Relaxed structures: AgC4N3

In AgC4N3, one C atom in 16 (site 3 of 3) was replaced by Be or Se. All runs used one cell of 32 atoms, in which the atoms and the lattice relaxed.

Se substituting for C (site 3 of 3) in AgC4N3 (Cm), 1 in 16, relaxed in r2SCAN+D3(BJ) (VASP):
32
Lattice="-3.7268 -4.7473 -2.8534 4.3451 -5.0895 -3.0968 3.9666 -5.2687 9.0594" pbc="T T T"
C 2.394 -9.409 -3.304
Ag -1.44 -6.283 -2.839
C 2.273 -8.674 -2.122
C 1.016 -8.283 -1.669
C 3.456 -8.375 -1.44
N -0.061 -7.952 -1.352
N 2.419 -4.957 -1.405
N -1.789 -4.913 -1.196
N 0.285 -1.826 -1.047
N 4.486 -8.15 -0.945
C 2.208 -5.471 -0.384
Ag 2.476 -12.032 0.118
C 2.051 -6.112 0.843
C 0.787 -6.43 1.316
N 2.891 -10.171 1.445
C 3.22 -6.414 1.546
N -0.294 -6.704 1.661
N 4.244 -6.603 2.061
C 2.578 -9.638 2.439
Ag 2.011 -3.558 3.155
C 2.299 -9.012 3.633
C 6.417 -11.455 3.777
C 1.063 -8.628 4.082
C 5.164 -11.747 4.3
N 5.184 -8.626 4.32
N 0.091 -8.218 4.599
N 2.253 -5.164 4.616
N 4.091 -11.997 4.694
Se 3.641 -8.632 4.97
C 2.163 -5.698 5.647
Ag 6.619 -9.013 5.957
C 3.247 -6.755 7.528

Se substituting for C (site 3 of 3) in AgC4N3 (Cm), 1 in 16, relaxed in rev-vdW-DF2 (VASP) (doubtful: it relaxed to a cell whose proportions differ from the given one's by over 8%):
32
Lattice="-3.79 -4.7968 -3.0025 4.3495 -5.165 -3.1308 4.1526 -5.2436 9.245" pbc="T T T"
C 2.456 -9.573 -3.431
Ag -1.714 -6.19 -3.068
C 2.429 -8.851 -2.231
C 1.202 -8.482 -1.663
C 3.652 -8.572 -1.603
N 2.37 -4.935 -1.422
N -1.836 -5.009 -1.302
N 0.161 -8.17 -1.224
C 2.273 -5.521 -0.415
Ag 2.539 -11.923 0.075
C 2.21 -6.226 0.791
C 3.424 -6.609 1.383
C 0.968 -6.517 1.365
N 2.8 -10.188 1.482
N 4.479 -6.888 1.801
N -0.095 -6.75 1.799
N 0.355 -3.19 1.992
C 2.563 -9.626 2.488
Ag 2.177 -3.753 3.071
C 2.347 -8.965 3.682
C 6.431 -11.471 3.873
C 1.119 -8.621 4.206
N 5.299 -8.523 4.393
C 5.196 -11.75 4.465
N 2.217 -5.108 4.729
N 0.172 -8.244 4.798
N 4.147 -11.977 4.936
Se 3.728 -8.554 5.027
C 2.137 -5.644 5.766
Ag 6.602 -9.089 6.055
C 3.285 -6.674 7.627
N 4.316 -6.991 8.087
